Relaxed structures: GaAs

The amount of Te in GaAs was varied, by putting it in place of one As atom in cells of 32 and 16 atoms. In each cell the atoms and the lattice relaxed.

Te substituting for As in GaAs (Pa-3), 6.25% Te, relaxed in LDA (GPAW):
{"group": "R3", "cell": {"a": 9.824, "c": 23.944}, "sites": [["As", "3a", 0, 0, 0.0684], ["As", "3a", 0, 0, 0.4327], ["As", "3a", 0, 0, 0.5725], ["As", "9b", 0.0204, 0.7613, 0.6913], ["As", "9b", 0.0221, 0.7628, 0.1884], ["As", "9b", 0.089, 0.4058, 0.477], ["As", "9b", 0.0915, 0.4104, 0.9776], ["Ga", "3a", 0, 0, 0.1695], ["Ga", "3a", 0, 0, 0.3316], ["Ga", "3a", 0, 0, 0.6742], ["Ga", "3a", 0, 0, 0.8157], ["Ga", "9b", 0.0385, 0.6148, 0.6106], ["Ga", "9b", 0.0475, 0.7754, 0.4434], ["Ga", "9b", 0.1052, 0.3966, 0.7236], ["Ga", "9b", 0.1073, 0.3962, 0.2242], ["Te", "3a", 0, 0, 0.9272]]}

Te substituting for As in GaAs (Pa-3), 12.5% Te, relaxed in LDA (GPAW):
{"group": "R3", "cell": {"a": 9.894, "c": 12.072}, "sites": [["As", "3a", 0, 0, 0.6408], ["As", "9b", 0.013, 0.7554, 0.1212], ["As", "9b", 0.0993, 0.4078, 0.5468], ["Ga", "3a", 0, 0, 0.1418], ["Ga", "3a", 0, 0, 0.8421], ["Ga", "9b", 0.0403, 0.7716, 0.6145], ["Ga", "9b", 0.0916, 0.3711, 0.0556], ["Te", "3a", 0, 0, 0.361]]}
